Relaxed structures from a DFT study of interstitial Cr in PbTiO3 (P4mm)

They can include metastable forms and reference structures, such as a clean host or a free molecule. Learned potentials proposed many of the starting structures, and made any amorphous part.

A periodic cell (CrO69Pb23Ti23, atomic moments summing to 1.8 μB), relaxed in r2SCAN:
116
Lattice="-11.5269 3.8423 0 0 -11.5269 4.4826 -3.8423 7.6846 8.9651" pbc="T T T"
O -3.848 -1.928 1.674
O -9.601 -0.006 1.675
O -5.757 -0.002 1.664
O -7.68 1.912 1.665
O -3.85 1.93 1.668
O -1.953 -0.001 1.84
O -11.529 1.887 1.848
O -9.577 3.837 1.829
Cr -11.528 3.839 1.892
Ti -9.608 -1.916 2.112
Ti -5.761 -1.92 2.126
Ti -5.767 1.916 2.123
Ti -1.959 -1.957 2.223
Ti -9.57 1.883 2.215
Ti -1.956 1.953 2.208
O -9.646 -5.801 3.79
O -5.788 -5.788 3.877
O -1.903 -5.78 3.886
O -9.62 -1.942 3.875
O -5.759 -1.927 3.888
O -5.772 1.91 3.885
O -1.989 -1.982 3.987
O -9.545 1.86 3.978
O -1.977 1.975 3.97
O -9.556 5.81 3.972
Pb -3.857 3.825 4.545
Pb -7.684 -7.686 4.577
Pb -3.845 -7.686 4.575
Pb -3.852 -3.853 4.597
Pb -11.522 -3.838 4.57
Pb -7.681 -3.846 4.574
Pb -11.53 -0.009 4.596
Pb -7.678 -0.009 4.585
Pb -3.852 -0.004 4.602
Pb -7.7 3.821 4.578
Pb -11.531 3.844 4.746
O -5.775 -7.691 6.137
O -1.923 -7.686 6.143
O -7.684 -5.764 6.14
O -9.598 -3.843 6.148
O -11.525 -1.93 6.147
O -5.782 3.836 6.147
O -3.849 -5.781 6.163
O -1.932 -3.86 6.186
O -5.771 -3.85 6.167
O -7.682 -1.928 6.151
O -3.854 -1.937 6.189
O -9.597 -0.013 6.175
O -5.755 -0.001 6.173
O -11.527 1.897 6.203
O -7.676 1.905 6.177
O -3.855 1.941 6.177
O -13.473 3.846 6.21
O -9.588 3.842 6.204
O -11.526 5.784 6.207
O -7.685 5.767 6.157
O -13.454 7.687 6.152
O -11.528 -5.738 6.306
Ti -5.78 5.752 6.534
Ti -5.774 -5.779 6.606
Ti -1.918 -5.781 6.611
Ti -9.604 -1.93 6.607
Ti -5.775 -1.924 6.618
Ti -1.935 -1.937 6.624
Ti -9.588 1.905 6.622
Ti -5.766 1.923 6.624
Ti -13.469 5.786 6.624
Ti -9.589 5.787 6.619
Ti -9.574 -5.735 6.692
O -5.708 5.819 8.301
O -13.504 9.655 8.298
O -5.796 -5.794 8.366
O -13.43 -1.96 8.371
O -9.61 -1.938 8.367
O -5.79 -1.913 8.378
O -13.444 1.918 8.382
O -9.582 1.917 8.382
O -5.76 1.946 8.384
O -13.471 5.809 8.384
O -9.578 5.797 8.381
Pb -7.694 -3.833 9.026
Pb -3.844 -3.843 8.969
Pb -11.511 -0.001 9.011
Pb -7.703 0.021 9.042
Pb -3.838 0.025 9.009
Pb -11.501 3.866 9.042
Pb -11.513 -3.853 9.058
Pb -7.686 3.842 9.07
Pb -3.844 3.85 9.073
Pb -11.524 7.684 9.06
Pb -7.691 7.684 9.069
O -3.845 -5.779 10.546
O -5.783 -3.841 10.54
O -3.841 -1.888 10.52
O -13.423 -0.001 10.53
O -11.52 -1.932 10.624
O -7.693 -1.903 10.621
O -9.618 0 10.627
O -5.768 0.013 10.608
O -11.517 1.929 10.594
O -7.69 1.917 10.641
O -3.843 1.918 10.63
O -9.608 3.841 10.631
O -5.772 3.836 10.649
O -13.436 3.855 10.592
O -11.521 5.766 10.626
O -9.588 -3.831 10.655
Ti -13.437 -1.933 11.014
Ti -5.776 -1.896 10.998
Ti -13.429 1.942 10.986
Ti -9.605 -1.915 11.087
Ti -9.605 1.918 11.08
Ti -5.76 1.926 11.089
Pb -3.845 -3.824 12.7
O -5.711 -1.959 12.765
O -9.605 -1.916 12.849

A periodic cell (CrO69Pb23Ti23, charge +6), relaxed in r2SCAN:
116
Lattice="-11.5269 3.8423 0 0 -11.5269 4.4826 -3.8423 7.6846 8.9651" pbc="T T T"
O -7.588 2.124 1.358
O -9.402 3.934 1.355
Ti -9.765 1.786 1.495
O -3.878 -1.905 1.645
O -5.824 0 1.638
O -1.975 0.027 1.641
O -9.539 0.022 1.717
O -11.526 2.019 1.721
O -3.852 2.013 1.719
Ti -9.603 -1.958 2.08
Ti -5.791 -1.944 2.106
Ti -1.987 -1.916 2.097
Ti -5.638 1.814 2.162
Ti -1.91 1.92 2.154
Cr -7.971 3.554 2.3
O -8.984 2.55 3.299
O -5.793 -5.835 3.822
O -9.565 -2.004 3.842
O -1.912 -5.771 3.875
O -9.539 -5.673 3.868
O -5.825 -1.952 3.873
O -1.995 -1.968 3.856
O -5.763 1.771 3.918
O -1.877 1.898 3.909
O -9.759 5.76 3.9
Pb -3.737 -7.674 4.482
Pb -11.531 -3.777 4.518
Pb -7.697 -3.744 4.479
Pb -7.655 -0.024 4.545
Pb -3.865 -3.872 4.588
Pb -3.832 -0.074 4.58
Pb -11.599 -0.046 4.59
Pb -3.798 3.828 4.585
Pb -11.55 3.854 4.555
Pb -7.568 3.921 4.944
O -1.872 -7.7 6.148
O -11.529 -5.825 6.131
O -1.935 -3.892 6.127
O -11.503 -1.921 6.144
O -7.692 -1.916 6.141
O -7.689 1.958 6.12
O -9.556 3.82 6.113
O -3.894 -5.893 6.242
O -5.885 -3.934 6.243
O -9.539 -3.842 6.2
O -3.88 -1.997 6.173
O -9.578 0.03 6.163
O -5.791 -0.045 6.183
O -11.511 1.905 6.161
O -3.848 1.903 6.18
O -13.467 3.798 6.161
O -5.736 3.836 6.198
O -11.539 5.714 6.172
O -7.672 5.759 6.185
O -13.443 7.67 6.195
O -6.089 -7.748 6.571
O -7.735 -6.101 6.572
Ti -1.91 -5.802 6.632
Ti -9.708 -5.636 6.626
Ti -5.789 -1.973 6.644
Ti -1.936 -1.953 6.607
Ti -9.592 -1.879 6.635
Ti -5.74 1.829 6.58
Ti -13.463 5.723 6.612
Ti -9.651 5.772 6.581
Ti -5.694 5.836 6.618
Ti -9.636 1.891 6.679
Ti -5.718 -5.746 6.78
O -9.654 5.785 8.349
O -5.778 -1.956 8.402
O -13.429 -1.945 8.388
O -9.609 -1.901 8.391
O -13.452 1.866 8.366
O -9.617 1.899 8.434
O -5.732 1.899 8.352
O -13.449 5.76 8.374
O -5.733 5.828 8.384
O -5.687 -5.713 8.539
O -13.5 9.548 8.51
Pb -4.034 3.644 8.866
Pb -11.43 7.5 8.887
Pb -7.678 -3.829 9.03
Pb -11.537 -0.021 9.019
Pb -7.666 -0.007 9.024
Pb -3.841 -0.043 9.021
Pb -11.553 3.797 9.013
Pb -7.702 3.86 9.03
Pb -7.685 7.667 8.987
Pb -11.551 -3.833 9.069
Pb -3.8 -3.835 9.072
O -7.667 -1.923 10.594
O -9.634 -0.009 10.647
O -5.755 0.018 10.64
O -7.661 1.932 10.616
O -3.834 1.949 10.603
O -13.448 3.837 10.589
O -9.611 3.847 10.614
O -5.75 3.864 10.579
O -11.533 5.747 10.572
O -3.806 -5.78 10.698
O -9.61 -3.864 10.651
O -5.748 -3.828 10.69
O -3.842 -1.93 10.655
O -11.528 1.882 10.653
O -11.548 -1.92 10.766
O -13.427 -0.041 10.773
Ti -9.552 1.951 11.01
Ti -9.554 -1.943 11.056
Ti -5.765 -1.885 11.057
Ti -5.753 1.933 11.068
Ti -13.465 1.952 11.078
Ti -13.457 -1.967 11.159
Pb -11.407 0.11 12.676
O -9.507 -1.86 12.811
O -5.784 -1.9 12.838
Pb -4.043 -3.708 13.378

A periodic cell (CrO69Pb23Ti23, charge +1, atomic moments summing to 2.5 μB), relaxed in r2SCAN:
116
Lattice="-11.5269 3.8423 0 0 -11.5269 4.4826 -3.8423 7.6846 8.9651" pbc="T T T"
O -3.856 -1.927 1.669
O -9.603 -0.004 1.673
O -5.762 -0.001 1.668
O -7.678 1.919 1.668
O -3.853 1.93 1.668
O -1.945 0.001 1.811
O -11.531 1.9 1.816
O -9.585 3.847 1.808
Cr -11.528 3.843 1.877
Ti -9.61 -1.91 2.122
Ti -5.77 -1.918 2.128
Ti -5.766 1.921 2.127
Ti -1.977 -1.966 2.197
Ti -9.558 1.875 2.193
Ti -1.973 1.969 2.193
O -9.645 -5.794 3.817
O -5.776 -5.781 3.887
O -1.909 -5.768 3.888
O -9.618 -1.929 3.884
O -5.763 -1.928 3.891
O -5.765 1.917 3.891
O -1.995 -1.983 3.958
O -9.54 1.859 3.955
O -1.995 1.984 3.954
O -9.546 5.829 3.953
Pb -7.68 -7.675 4.577
Pb -3.855 -7.667 4.583
Pb -3.856 -3.851 4.601
Pb -11.523 -3.83 4.567
Pb -7.665 -3.827 4.582
Pb -11.535 -0.011 4.588
Pb -7.676 -0.014 4.589
Pb -3.86 -0.012 4.593
Pb -7.701 3.818 4.567
Pb -3.859 3.826 4.564
Pb -11.539 3.835 4.765
O -5.771 -7.682 6.156
O -1.925 -7.677 6.154
O -7.675 -5.756 6.154
O -3.845 -5.769 6.176
O -9.598 -3.833 6.151
O -5.768 -3.841 6.183
O -1.925 -3.849 6.191
O -11.527 -1.925 6.157
O -7.684 -1.923 6.171
O -3.852 -1.926 6.198
O -9.607 -0.005 6.178
O -5.761 -0.003 6.182
O -11.531 1.919 6.187
O -7.682 1.917 6.179
O -3.853 1.925 6.176
O -13.455 3.838 6.192
O -9.608 3.841 6.18
O -5.773 3.83 6.152
O -11.534 5.763 6.182
O -7.694 5.768 6.159
O -13.453 7.677 6.159
O -11.527 -5.742 6.289
Ti -5.796 5.733 6.547
Ti -5.763 -5.77 6.628
Ti -1.917 -5.771 6.623
Ti -9.609 -1.921 6.616
Ti -5.774 -1.922 6.639
Ti -1.942 -1.942 6.639
Ti -9.589 1.901 6.621
Ti -5.767 1.913 6.625
Ti -13.477 5.775 6.622
Ti -9.598 5.786 6.612
Ti -9.555 -5.71 6.674
O -5.719 5.806 8.313
O -13.493 9.647 8.319
O -5.776 -5.772 8.392
O -13.443 -1.94 8.388
O -9.613 -1.933 8.378
O -5.773 -1.922 8.403
O -13.458 1.905 8.4
O -9.594 1.909 8.38
O -5.754 1.93 8.384
O -13.478 5.785 8.38
O -9.594 5.787 8.373
Pb -11.514 -3.856 9.044
Pb -7.696 -3.832 9.045
Pb -3.841 -3.844 8.953
Pb -11.508 -0.003 9.037
Pb -7.711 0.029 9.041
Pb -3.843 0.033 9.034
Pb -11.501 3.867 9.047
Pb -7.696 3.834 9.067
Pb -3.845 3.855 9.058
Pb -11.517 7.682 9.062
Pb -7.697 7.689 9.058
O -3.843 -5.735 10.637
O -5.733 -3.84 10.634
O -11.519 -1.922 10.627
O -7.699 -1.913 10.628
O -3.843 -1.947 10.623
O -13.478 -0.001 10.631
O -9.613 0 10.635
O -5.766 0.018 10.616
O -11.514 1.919 10.611
O -7.687 1.918 10.643
O -3.844 1.924 10.633
O -9.611 3.84 10.634
O -5.774 3.839 10.64
O -13.447 3.859 10.606
O -11.528 5.764 10.63
O -9.607 -3.834 10.654
Ti -13.416 -1.952 11.036
Ti -5.8 -1.872 11.014
Ti -13.409 1.965 11.014
Ti -9.608 -1.913 11.092
Ti -9.597 1.922 11.09
Ti -5.759 1.933 11.091
Pb -3.853 -3.808 12.56
O -5.717 -1.954 12.781
O -9.608 -1.914 12.854

A periodic cell (CrO69Pb23Ti23, charge +3, atomic moments summing to 2.7 μB), relaxed in r2SCAN:
116
Lattice="-11.5269 3.8423 0 0 -11.5269 4.4826 -3.8423 7.6846 8.9651" pbc="T T T"
O -3.858 -1.908 1.663
O -9.614 -0.009 1.671
O -5.771 0 1.658
O -7.682 1.927 1.676
O -3.851 1.91 1.67
O -1.899 0.003 1.805
O -11.53 1.945 1.816
O -9.624 3.843 1.824
Cr -11.524 3.845 1.938
Ti -9.614 -1.931 2.134
Ti -5.79 -1.92 2.127
Ti -5.766 1.919 2.134
Ti -2.015 -1.999 2.17
Ti -9.527 1.83 2.173
Ti -2.009 2.005 2.176
O -9.611 -5.772 3.873
O -5.768 -5.781 3.896
O -1.908 -5.774 3.888
O -2.02 -2.003 3.921
O -9.622 -1.941 3.893
O -5.781 -1.934 3.886
O -9.521 1.834 3.925
O -5.762 1.909 3.892
O -2.025 2 3.928
O -9.524 5.863 3.933
Pb -7.691 3.81 4.548
Pb -7.674 -7.673 4.567
Pb -3.868 -7.646 4.569
Pb -11.528 -3.827 4.562
Pb -7.648 -3.813 4.583
Pb -3.866 -3.849 4.599
Pb -11.537 -0.018 4.565
Pb -7.668 -0.026 4.594
Pb -3.876 -0.022 4.571
Pb -3.857 3.832 4.575
Pb -11.541 3.832 4.748
O -11.535 1.961 6.096
O -13.419 3.835 6.095
O -9.645 3.842 6.084
O -11.535 5.723 6.084
O -5.76 -7.684 6.176
O -1.918 -7.677 6.174
O -7.67 -5.772 6.183
O -3.838 -5.766 6.195
O -9.613 -3.837 6.168
O -5.768 -3.846 6.208
O -1.912 -3.843 6.192
O -11.531 -1.93 6.171
O -7.688 -1.932 6.198
O -3.855 -1.918 6.206
O -9.624 -0.002 6.187
O -5.771 -0.012 6.202
O -7.686 1.931 6.186
O -3.852 1.903 6.175
O -5.76 3.823 6.166
O -7.696 5.761 6.167
O -13.442 7.679 6.168
O -11.528 -5.781 6.309
Ti -1.913 -5.751 6.643
Ti -9.613 -1.908 6.631
Ti -1.952 -1.944 6.611
Ti -9.588 1.9 6.589
Ti -5.766 1.903 6.635
Ti -5.81 5.705 6.59
Ti -13.483 5.776 6.583
Ti -9.6 5.795 6.578
Ti -5.743 -5.769 6.66
Ti -9.517 -5.677 6.661
Ti -5.775 -1.925 6.674
O -13.475 5.759 8.342
O -9.621 5.775 8.339
O -5.749 -5.759 8.423
O -13.454 -1.909 8.405
O -9.614 -1.925 8.39
O -5.756 -1.937 8.438
O -13.456 1.912 8.372
O -9.611 1.924 8.35
O -5.743 1.929 8.393
O -5.744 5.778 8.353
O -13.458 9.626 8.357
Pb -11.519 -3.838 9.024
Pb -3.832 -3.833 8.976
Pb -11.501 0.01 9.047
Pb -7.706 0.027 9.045
Pb -3.84 0.035 9.038
Pb -7.714 3.824 9.041
Pb -3.847 3.842 9.035
Pb -11.512 3.858 9.027
Pb -11.509 7.664 9.031
Pb -7.706 7.688 9.033
Pb -7.693 -3.826 9.057
O -11.521 -1.899 10.636
O -9.6 0.01 10.638
O -5.757 0.014 10.633
O -11.517 1.919 10.629
O -7.684 1.932 10.639
O -3.843 1.927 10.633
O -9.611 3.846 10.63
O -5.761 3.843 10.636
O -13.455 3.851 10.624
O -11.537 5.765 10.629
O -3.841 -5.719 10.723
O -9.63 -3.832 10.657
O -5.703 -3.845 10.728
O -3.838 -1.97 10.716
O -7.697 -1.927 10.651
O -13.502 0.006 10.712
Ti -13.401 -1.954 11.078
Ti -9.611 -1.904 11.103
Ti -5.809 -1.863 11.06
Ti -9.597 1.928 11.1
Ti -5.761 1.922 11.095
Ti -13.396 1.971 11.076
Pb -3.879 -3.83 12.499
O -5.74 -1.934 12.825
O -9.614 -1.908 12.864

A periodic cell (CrO69Pb23Ti23, charge +5, atomic moments summing to 0.9 μB), relaxed in r2SCAN:
116
Lattice="-11.5269 3.8423 0 0 -11.5269 4.4826 -3.8423 7.6846 8.9651" pbc="T T T"
O -7.584 2.108 1.411
O -9.415 3.943 1.397
O -5.814 -0.007 1.646
Ti -9.728 1.818 1.612
O -3.869 -1.908 1.67
O -9.551 0.014 1.714
O -1.968 0.026 1.66
O -11.528 2.011 1.717
O -3.852 2.005 1.717
Ti -9.601 -1.951 2.1
Ti -5.785 -1.945 2.124
Ti -1.971 -1.913 2.116
Ti -5.657 1.818 2.159
Ti -1.916 1.924 2.156
Cr -7.91 3.621 2.357
O -9.048 2.499 3.316
O -5.801 -5.842 3.848
O -1.906 -5.765 3.897
O -9.542 -5.677 3.884
O -9.564 -1.997 3.86
O -1.977 -1.965 3.874
O -5.822 -1.937 3.889
O -5.761 1.761 3.919
O -1.88 1.907 3.914
O -9.771 5.764 3.898
Pb -3.755 -7.677 4.511
Pb -11.527 -3.78 4.532
Pb -7.692 -3.751 4.508
Pb -3.858 -3.865 4.601
Pb -3.827 -0.064 4.59
Pb -11.591 -0.038 4.601
Pb -7.648 0.002 4.558
Pb -3.8 3.834 4.609
Pb -11.519 3.853 4.559
Pb -7.594 3.893 4.96
O -11.535 -5.816 6.132
O -1.925 -3.882 6.141
O -9.56 3.823 6.149
O -1.878 -7.694 6.159
O -3.881 -5.866 6.23
O -5.861 -3.915 6.237
O -9.547 -3.839 6.197
O -3.869 -1.987 6.189
O -11.503 -1.917 6.156
O -7.686 -1.914 6.16
O -9.577 0.031 6.181
O -5.786 -0.033 6.202
O -11.505 1.908 6.177
O -3.842 1.902 6.194
O -7.683 1.957 6.165
O -13.46 3.806 6.184
O -5.737 3.835 6.219
O -11.534 5.719 6.188
O -7.673 5.756 6.208
O -13.444 7.675 6.22
O -6.039 -7.73 6.543
O -7.72 -6.043 6.546
Ti -1.911 -5.798 6.639
Ti -9.707 -5.65 6.623
Ti -9.587 -1.88 6.642
Ti -1.93 -1.941 6.626
Ti -5.726 1.843 6.621
Ti -13.454 5.728 6.633
Ti -9.648 5.776 6.613
Ti -5.7 5.825 6.643
Ti -5.781 -1.961 6.656
Ti -9.635 1.887 6.704
Ti -5.71 -5.736 6.782
O -5.774 -1.957 8.414
O -13.439 -1.944 8.393
O -9.606 -1.912 8.4
O -13.444 1.877 8.384
O -5.717 1.905 8.388
O -13.446 5.758 8.394
O -9.651 5.788 8.376
O -5.736 5.821 8.408
O -5.647 -5.678 8.536
O -9.622 1.899 8.458
O -13.472 9.57 8.531
Pb -3.992 3.681 8.934
Pb -11.444 7.538 8.934
Pb -7.667 -0.008 9.049
Pb -3.84 -0.036 9.048
Pb -11.549 3.805 9.037
Pb -7.679 7.669 9.009
Pb -11.548 -3.837 9.083
Pb -7.676 -3.836 9.05
Pb -3.799 -3.839 9.092
Pb -11.546 -0.026 9.053
Pb -7.693 3.86 9.06
O -7.667 -1.928 10.607
O -7.663 1.934 10.641
O -3.834 1.942 10.63
O -13.445 3.839 10.609
O -9.608 3.845 10.642
O -5.748 3.86 10.61
O -11.53 5.75 10.6
O -3.805 -5.78 10.726
O -9.605 -3.864 10.665
O -5.749 -3.834 10.709
O -3.843 -1.924 10.679
O -9.624 -0.009 10.654
O -5.758 0.013 10.663
O -11.529 1.884 10.666
O -11.542 -1.916 10.776
O -13.421 -0.034 10.788
Ti -9.565 1.942 11.04
Ti -9.558 -1.938 11.07
Ti -5.765 -1.896 11.082
Ti -5.753 1.929 11.09
Ti -13.462 1.952 11.096
Ti -13.454 -1.962 11.198
O -9.512 -1.864 12.824
Pb -11.443 0.078 12.767
O -5.791 -1.902 12.858
Pb -4 -3.731 13.421

A periodic cell (CrO36Pb12Ti12, charge +4, atomic moments summing to 1.8 μB), relaxed in r2SCAN:
61
Lattice="7.6846 -3.8423 4.4826 3.8423 7.6846 -4.4826 -3.8423 7.6846 4.4826" pbc="T T T"
O 3.841 5.853 -2.621
Cr 3.85 7.69 -2.551
Ti 5.872 5.656 -2.298
O 1.896 1.9 -0.551
O 5.878 5.628 -0.545
O 1.816 5.659 -0.502
O 1.801 9.712 -0.51
Pb -0.034 11.545 0.039
Pb 3.843 11.528 0.041
Pb 0.007 3.825 0.082
Pb 3.87 3.842 0.071
Pb 7.667 3.814 0.054
Pb -0.014 7.681 0.086
Pb 7.693 7.689 0.063
Pb 3.838 7.649 0.249
O 3.836 5.783 1.607
O 1.977 7.683 1.608
O 5.725 7.659 1.593
O 3.837 9.582 1.554
O 5.791 0.031 1.685
O 3.848 1.875 1.726
O 7.686 1.955 1.729
O 5.724 3.821 1.72
O 7.679 5.732 1.716
O 0.01 5.794 1.74
O -0.002 9.571 1.719
O 1.911 11.529 1.683
O 1.91 3.842 1.765
O 1.838 0 1.881
O 0.005 1.836 1.887
O 9.697 3.846 1.867
Ti 5.746 9.584 2.047
Ti 5.764 5.716 2.129
Ti 1.899 5.768 2.142
Ti 1.891 9.61 2.089
Ti 9.496 1.824 2.232
Ti 5.773 1.92 2.196
Ti 2.042 2.021 2.238
Ti 9.49 5.861 2.224
O 1.971 9.583 3.849
O 5.766 9.62 3.817
O 5.788 -1.931 3.89
O -1.948 5.79 3.918
O 1.968 5.836 3.905
O 5.755 5.788 3.887
O 5.78 1.902 3.957
O 2.047 2.007 3.997
Pb 3.877 3.891 4.514
Pb 0.013 7.715 4.519
Pb 3.812 7.697 4.533
O 5.784 -0.006 6.214
O 0.004 5.797 6.158
O 5.788 7.698 6.203
O 3.849 1.931 6.257
O 5.696 3.848 6.272
O 1.974 3.863 6.251
O 3.852 5.74 6.264
Ti 5.809 1.909 6.637
Ti 1.908 5.843 6.606
Ti 5.804 5.795 6.653
Pb 3.765 3.834 8.066

A periodic cell (CrO69Pb23Ti23, charge +4, atomic moments summing to 1.8 μB), relaxed in r2SCAN:
116
Lattice="-11.5269 3.8423 0 0 -11.5269 4.4826 -3.8423 7.6846 8.9651" pbc="T T T"
O -5.784 0.005 1.64
O -3.857 -1.883 1.657
O -9.634 -0.008 1.667
O -3.841 1.883 1.668
O -7.687 1.953 1.672
O -1.833 0.001 1.791
O -11.53 2.008 1.803
O -9.688 3.841 1.813
Cr -11.521 3.843 1.853
Ti -2.039 -2.022 2.148
Ti -9.618 -1.944 2.126
Ti -5.803 -1.916 2.118
Ti -5.764 1.918 2.128
Ti -9.506 1.804 2.158
Ti -2.027 2.026 2.166
O -9.605 -5.77 3.883
O -5.76 -5.789 3.886
O -1.896 -5.787 3.876
O -9.629 -1.958 3.886
O -2.025 -2.01 3.896
O -5.793 -1.939 3.878
O -9.517 1.828 3.906
O -5.761 1.906 3.883
O -2.026 1.999 3.915
O -9.518 5.861 3.925
Pb -7.635 -7.671 4.523
Pb -11.521 -3.793 4.528
Pb -7.678 3.809 4.542
Pb -3.863 -7.638 4.551
Pb -3.865 -3.852 4.595
Pb -7.636 -3.808 4.573
Pb -11.53 -0.017 4.555
Pb -7.665 -0.028 4.595
Pb -3.881 -0.022 4.563
Pb -3.853 3.843 4.578
Pb -11.535 3.835 4.714
O -11.53 1.964 6.069
O -13.416 3.834 6.065
O -9.643 3.842 6.061
O -11.533 5.721 6.057
O -5.742 -7.691 6.159
O -1.892 -7.683 6.176
O -7.67 -5.803 6.187
O -3.827 -5.774 6.188
O -5.77 -3.858 6.202
O -9.63 -3.844 6.177
O -1.907 -3.842 6.178
O -11.525 -1.926 6.162
O -7.691 -1.943 6.195
O -3.856 -1.923 6.195
O -9.621 0 6.185
O -5.772 -0.017 6.201
O -7.682 1.933 6.181
O -3.849 1.903 6.168
O -5.755 3.822 6.166
O -7.692 5.761 6.167
O -13.433 7.681 6.164
O -11.525 -5.848 6.303
Ti -1.903 -5.739 6.638
Ti -9.611 -1.899 6.633
Ti -1.948 -1.94 6.591
Ti -9.586 1.906 6.58
Ti -5.764 1.899 6.629
Ti -5.809 5.699 6.592
Ti -13.479 5.775 6.563
Ti -9.601 5.793 6.557
Ti -5.728 -5.775 6.658
Ti -9.491 -5.657 6.657
Ti -5.773 -1.931 6.67
O -9.608 1.939 8.342
O -13.468 5.759 8.325
O -9.629 5.785 8.323
O -5.735 -5.763 8.419
O -13.448 -1.898 8.399
O -9.609 -1.916 8.392
O -5.75 -1.943 8.432
O -13.449 1.917 8.352
O -5.735 1.937 8.389
O -5.738 5.78 8.357
O -13.453 9.626 8.364
Pb -11.517 -3.824 9.018
Pb -3.821 -3.83 8.968
Pb -11.501 0.014 9.042
Pb -7.702 0.024 9.037
Pb -3.834 0.014 9.027
Pb -7.726 3.815 9.018
Pb -3.848 3.797 8.985
Pb -11.518 3.853 9.014
Pb -11.51 7.651 9.006
Pb -7.744 7.688 8.988
Pb -7.679 -3.822 9.059
O -9.63 -3.832 10.649
O -11.518 -1.891 10.636
O -7.692 -1.931 10.65
O -9.59 0.015 10.633
O -5.757 0.012 10.63
O -11.511 1.922 10.63
O -7.676 1.946 10.628
O -3.84 1.92 10.615
O -13.453 3.846 10.62
O -5.736 3.848 10.626
O -9.606 3.857 10.621
O -11.545 5.773 10.621
O -3.837 -5.72 10.73
O -5.693 -3.847 10.734
O -3.834 -1.967 10.718
O -13.501 0.008 10.721
Ti -13.396 -1.954 11.084
Ti -9.608 -1.903 11.09
Ti -5.805 -1.863 11.063
Ti -9.59 1.934 11.087
Ti -5.756 1.915 11.081
Ti -13.39 1.969 11.087
Pb -3.887 -3.84 12.475
O -5.735 -1.938 12.829
O -9.609 -1.907 12.854

A periodic cell (CrO36Pb12Ti12, charge +4, atomic moments summing to 1.8 μB), relaxed in r2SCAN:
61
Lattice="7.6846 -3.8423 4.4826 3.8423 7.6846 -4.4826 -3.8423 7.6846 4.4826" pbc="T T T"
O 3.915 5.902 -2.975
Ti 5.825 5.821 -2.434
O 1.917 2.463 -1.025
O 1.907 5.27 -1.028
O 5.81 5.778 -0.656
O 1.944 9.509 -0.496
Pb 0.166 0.241 -0.053
Pb 0.247 7.478 -0.057
Pb 0.247 11.56 -0.129
Pb 7.579 4.039 -0.031
Pb 3.886 3.846 0.081
Pb 3.987 7.665 0.172
Pb 7.644 7.678 0.16
Pb -0.232 3.861 0.545
O 0.083 9.451 1.523
Ti 9.79 2.06 1.595
O 2.021 7.61 1.649
O 1.871 11.536 1.632
O 1.965 0.097 1.65
O 5.512 0.058 1.69
O 3.809 2.075 1.734
O 5.907 3.804 1.728
O 9.492 3.852 1.733
O 3.904 9.649 1.712
O 7.687 1.497 1.797
O -0.029 1.897 1.753
O 1.805 3.864 1.81
O 3.879 5.644 1.784
O -0.023 5.837 1.765
O 7.67 5.797 1.785
O 5.715 7.668 1.88
Ti 1.984 9.624 2.039
Ti 1.961 1.945 2.245
Ti 5.757 1.902 2.206
Ti 9.58 5.71 2.236
Ti 1.966 5.754 2.25
Ti 5.79 9.672 2.237
Ti 5.775 5.707 2.269
Cr 8.654 0.019 2.778
O 1.915 9.615 3.803
O 5.704 -1.845 3.932
O 1.981 1.893 4.015
O 5.702 1.92 3.977
O 1.945 5.828 4.006
O -1.912 5.861 3.98
O 5.749 9.778 4.037
O 5.761 5.585 4.062
Pb 3.709 7.754 4.301
Pb 3.792 3.697 4.515
Pb 0.099 3.881 4.619
Pb 0.029 7.768 4.553
O 5.909 7.696 5.741
O -0.003 5.734 6.143
Ti 5.965 5.669 6.081
O 2.019 3.909 6.237
O 3.826 1.894 6.284
O 5.598 3.885 6.273
O 3.837 6.259 6.29
O 5.752 0.018 6.392
Ti 1.924 5.867 6.64
Ti 5.743 2.014 6.712

A periodic cell (CrO36Pb12Ti12, charge +3, atomic moments summing to 2.7 μB), relaxed in r2SCAN:
61
Lattice="7.6846 -3.8423 4.4826 3.8423 7.6846 -4.4826 -3.8423 7.6846 4.4826" pbc="T T T"
O 3.805 5.764 -2.839
Ti 5.746 5.669 -2.542
O 5.748 5.765 -0.696
O 1.871 5.899 -0.59
Cr 5.761 7.69 -0.597
O 1.88 9.466 -0.568
O 1.882 1.951 -0.411
Pb 7.672 3.889 0.049
Pb 0.066 3.932 0.088
Pb 3.873 3.935 0.073
Pb 11.442 3.862 0.067
Pb 3.879 11.447 0.107
Pb 3.308 7.683 0.16
O 5.768 7.694 1.367
O 3.835 1.981 1.631
O 7.676 1.954 1.648
O 9.597 3.85 1.624
O 5.759 3.908 1.648
O 5.727 0.014 1.689
O -0.013 1.93 1.658
O 1.893 3.906 1.709
O 3.782 5.829 1.716
O 7.718 5.81 1.656
O 1.823 7.696 1.74
O 3.788 9.553 1.72
O 1.898 11.487 1.705
O -0.034 5.792 1.805
O -0.058 9.612 1.794
O 1.928 0.013 1.914
Ti 1.917 2.024 1.972
Ti 5.764 1.951 2.046
Ti 9.578 1.932 2.111
Ti 9.601 5.711 2.14
Ti 5.761 5.804 2.056
Ti 5.757 9.572 2.095
Ti 1.867 9.638 2.234
Ti -1.91 5.826 2.329
Ti 1.887 5.756 2.258
Ti -1.947 9.637 2.295
O 1.923 1.94 3.808
O 5.766 1.894 3.841
O 5.779 5.89 3.81
O 5.769 9.452 3.845
O 5.754 -1.822 3.879
O 1.923 5.74 4.012
O 1.893 9.647 3.989
O -1.938 5.797 4.099
Pb 4.373 0.073 4.612
Pb 3.852 3.834 4.639
Pb 7.503 3.865 4.633
Pb 7.579 7.631 4.564
Pb 0.054 7.698 4.595
Pb 3.877 7.669 4.58
O -0.003 5.721 6.129
O 5.817 0.026 6.223
O 3.892 1.884 6.216
O 1.923 3.796 6.19
O 3.844 5.758 6.216
O 5.722 3.862 6.316
O 5.725 7.689 6.253
Ti 1.921 5.777 6.575
